Relaxed structures: PdCoO2

Hydrostatic pressure was applied to PdCoO2. The atoms and the lattice relaxed at each pressure.

PdCoO2 (R-3m), at 3 GPa, relaxed in PBE (VASP):
{"group": "R-3m", "cell": {"a": 2.844, "c": 17.787}, "sites": [["Co", "3b", 0, 0, 0.5], ["O", "6c", 0, 0, 0.1125], ["Pd", "3a", 0, 0, 0]]}

PdCoO2 (R-3m), at 6 GPa, relaxed in PBE (VASP):
{"group": "R-3m", "cell": {"a": 2.827, "c": 17.746}, "sites": [["Co", "3b", 0, 0, 0.5], ["O", "6c", 0, 0, 0.1123], ["Pd", "3a", 0, 0, 0]]}

PdCoO2 (R-3m), at 12 GPa, relaxed in PBE (VASP):
{"group": "R-3m", "cell": {"a": 2.798, "c": 17.673}, "sites": [["Co", "3b", 0, 0, 0.5], ["O", "6c", 0, 0, 0.112], ["Pd", "3a", 0, 0, 0]]}
